Relaxed structures: ZrPdNiSn

In ZrPdNiSn, every Sn atom was replaced by Al, Ga or Ge. Each began in the structure of ZrPdNiSn, and the atoms and the lattice relaxed within its symmetry.

ZrPdNiSn (F-43m), relaxed in mBEEF (VASP):
{"group": "F-43m", "cell": {"a": 6.416}, "sites": [["Ni", "4c", 0.25, 0.25, 0.25], ["Pd", "4d", 0.25, 0.25, 0.75], ["Sn", "4b", 0, 0, 0.5], ["Zr", "4a", 0, 0, 0]]}

ZrPdNiSn (F-43m), relaxed in HSE06 (our DFT code):
{"group": "F-43m", "cell": {"a": 6.434}, "sites": [["Ni", "4c", 0.25, 0.25, 0.25], ["Pd", "4d", 0.25, 0.25, 0.75], ["Sn", "4b", 0, 0, 0.5], ["Zr", "4a", 0, 0, 0]]}

ZrPdNiSn (F-43m), relaxed in HSEsol (our DFT code):
{"group": "F-43m", "cell": {"a": 6.377}, "sites": [["Ni", "4c", 0.25, 0.25, 0.25], ["Pd", "4d", 0.25, 0.25, 0.75], ["Sn", "4b", 0, 0, 0.5], ["Zr", "4a", 0, 0, 0]]}

ZrPdNiAl (F-43m), relaxed in PBEsol (our DFT code):
{"group": "F-43m", "cell": {"a": 6.237}, "sites": [["Al", "4b", 0, 0, 0.5], ["Ni", "4c", 0.25, 0.25, 0.25], ["Pd", "4d", 0.25, 0.25, 0.75], ["Zr", "4a", 0, 0, 0]]}

ZrPdNiAl (F-43m), relaxed in mBEEF (VASP):
{"group": "F-43m", "cell": {"a": 6.246}, "sites": [["Al", "4b", 0, 0, 0.5], ["Ni", "4c", 0.25, 0.25, 0.25], ["Pd", "4d", 0.25, 0.25, 0.75], ["Zr", "4a", 0, 0, 0]]}

ZrPdNiAl (F-43m), relaxed in r2SCAN+rVV10 (our DFT code):
{"group": "F-43m", "cell": {"a": 6.253}, "sites": [["Al", "4b", 0, 0, 0.5], ["Ni", "4c", 0.25, 0.25, 0.25], ["Pd", "4d", 0.25, 0.25, 0.75], ["Zr", "4a", 0, 0, 0]]}

ZrPdNiAl (F-43m), relaxed in HSE06 (our DFT code):
{"group": "F-43m", "cell": {"a": 6.266}, "sites": [["Al", "4b", 0, 0, 0.5], ["Ni", "4c", 0.25, 0.25, 0.25], ["Pd", "4d", 0.25, 0.25, 0.75], ["Zr", "4a", 0, 0, 0]]}

ZrPdNiAl (F-43m), relaxed in HSEsol (our DFT code):
{"group": "F-43m", "cell": {"a": 6.217}, "sites": [["Al", "4b", 0, 0, 0.5], ["Ni", "4c", 0.25, 0.25, 0.25], ["Pd", "4d", 0.25, 0.25, 0.75], ["Zr", "4a", 0, 0, 0]]}

ZrPdNiGa (F-43m), unstable to distortion according to a learned potential, relaxed in PBEsol (our DFT code):
{"group": "F-43m", "cell": {"a": 6.219}, "sites": [["Ga", "4b", 0, 0, 0.5], ["Ni", "4c", 0.25, 0.25, 0.25], ["Pd", "4d", 0.25, 0.25, 0.75], ["Zr", "4a", 0, 0, 0]]}

ZrPdNiGa (F-43m), unstable to distortion according to a learned potential, relaxed in mBEEF (VASP):
{"group": "F-43m", "cell": {"a": 6.236}, "sites": [["Ga", "4b", 0, 0, 0.5], ["Ni", "4c", 0.25, 0.25, 0.25], ["Pd", "4d", 0.25, 0.25, 0.75], ["Zr", "4a", 0, 0, 0]]}

ZrPdNiGa (F-43m), unstable to distortion according to a learned potential, relaxed in r2SCAN+rVV10 (our DFT code):
{"group": "F-43m", "cell": {"a": 6.234}, "sites": [["Ga", "4b", 0, 0, 0.5], ["Ni", "4c", 0.25, 0.25, 0.25], ["Pd", "4d", 0.25, 0.25, 0.75], ["Zr", "4a", 0, 0, 0]]}

ZrPdNiGa (F-43m), unstable to distortion according to a learned potential, relaxed in HSE06 (our DFT code):
{"group": "F-43m", "cell": {"a": 6.256}, "sites": [["Ga", "4b", 0, 0, 0.5], ["Ni", "4c", 0.25, 0.25, 0.25], ["Pd", "4d", 0.25, 0.25, 0.75], ["Zr", "4a", 0, 0, 0]]}

ZrPdNiGa (F-43m), unstable to distortion according to a learned potential, relaxed in HSEsol (our DFT code):
{"group": "F-43m", "cell": {"a": 6.199}, "sites": [["Ga", "4b", 0, 0, 0.5], ["Ni", "4c", 0.25, 0.25, 0.25], ["Pd", "4d", 0.25, 0.25, 0.75], ["Zr", "4a", 0, 0, 0]]}

ZrPdNiGe (F-43m), unstable to distortion according to a learned potential, relaxed in PBEsol (our DFT code):
{"group": "F-43m", "cell": {"a": 6.222}, "sites": [["Ge", "4b", 0, 0, 0.5], ["Ni", "4c", 0.25, 0.25, 0.25], ["Pd", "4d", 0.25, 0.25, 0.75], ["Zr", "4a", 0, 0, 0]]}

ZrPdNiGe (F-43m), unstable to distortion according to a learned potential, relaxed in mBEEF (VASP):
{"group": "F-43m", "cell": {"a": 6.23}, "sites": [["Ge", "4b", 0, 0, 0.5], ["Ni", "4c", 0.25, 0.25, 0.25], ["Pd", "4d", 0.25, 0.25, 0.75], ["Zr", "4a", 0, 0, 0]]}

ZrPdNiGe (F-43m), unstable to distortion according to a learned potential, relaxed in r2SCAN+rVV10 (our DFT code):
{"group": "F-43m", "cell": {"a": 6.237}, "sites": [["Ge", "4b", 0, 0, 0.5], ["Ni", "4c", 0.25, 0.25, 0.25], ["Pd", "4d", 0.25, 0.25, 0.75], ["Zr", "4a", 0, 0, 0]]}

ZrPdNiGe (F-43m), unstable to distortion according to a learned potential, relaxed in HSE06 (our DFT code):
{"group": "F-43m", "cell": {"a": 6.247}, "sites": [["Ge", "4b", 0, 0, 0.5], ["Ni", "4c", 0.25, 0.25, 0.25], ["Pd", "4d", 0.25, 0.25, 0.75], ["Zr", "4a", 0, 0, 0]]}

ZrPdNiGe (F-43m), unstable to distortion according to a learned potential, relaxed in HSEsol (our DFT code):
{"group": "F-43m", "cell": {"a": 6.194}, "sites": [["Ge", "4b", 0, 0, 0.5], ["Ni", "4c", 0.25, 0.25, 0.25], ["Pd", "4d", 0.25, 0.25, 0.75], ["Zr", "4a", 0, 0, 0]]}

ZrPdNiGa (F-43m), held on the lattice of ZrPdNiSn, spin-polarized, relaxed in r2SCAN (our DFT code):
{"group": "F-43m", "cell": {"a": 6.446}, "sites": [["Ga", "4b", 0, 0, 0.5], ["Ni", "4c", 0.25, 0.25, 0.25], ["Pd", "4d", 0.25, 0.25, 0.75], ["Zr", "4a", 0, 0, 0]]}

ZrPdNiGa (F-43m), held on the lattice of ZrPdNiSn, spin-polarized, relaxed in PBEsol (our DFT code):
{"group": "F-43m", "cell": {"a": 6.404}, "sites": [["Ga", "4b", 0, 0, 0.5], ["Ni", "4c", 0.25, 0.25, 0.25], ["Pd", "4d", 0.25, 0.25, 0.75], ["Zr", "4a", 0, 0, 0]]}

ZrPdNiGa (F-43m), held on the lattice of ZrPdNiSn, spin-polarized, relaxed in mBEEF (VASP):
{"group": "F-43m", "cell": {"a": 6.416}, "sites": [["Ga", "4b", 0, 0, 0.5], ["Ni", "4c", 0.25, 0.25, 0.25], ["Pd", "4d", 0.25, 0.25, 0.75], ["Zr", "4a", 0, 0, 0]]}

ZrPdNiGa (F-43m), held on the lattice of ZrPdNiSn, spin-polarized, relaxed in r2SCAN+rVV10 (our DFT code):
{"group": "F-43m", "cell": {"a": 6.423}, "sites": [["Ga", "4b", 0, 0, 0.5], ["Ni", "4c", 0.25, 0.25, 0.25], ["Pd", "4d", 0.25, 0.25, 0.75], ["Zr", "4a", 0, 0, 0]]}

ZrPdNiGa (F-43m), held on the lattice of ZrPdNiSn, spin-polarized, relaxed in HSE06 (our DFT code):
{"group": "F-43m", "cell": {"a": 6.434}, "sites": [["Ga", "4b", 0, 0, 0.5], ["Ni", "4c", 0.25, 0.25, 0.25], ["Pd", "4d", 0.25, 0.25, 0.75], ["Zr", "4a", 0, 0, 0]]}

ZrPdNiGa (F-43m), held on the lattice of ZrPdNiSn, spin-polarized, relaxed in HSEsol (our DFT code):
{"group": "F-43m", "cell": {"a": 6.378}, "sites": [["Ga", "4b", 0, 0, 0.5], ["Ni", "4c", 0.25, 0.25, 0.25], ["Pd", "4d", 0.25, 0.25, 0.75], ["Zr", "4a", 0, 0, 0]]}
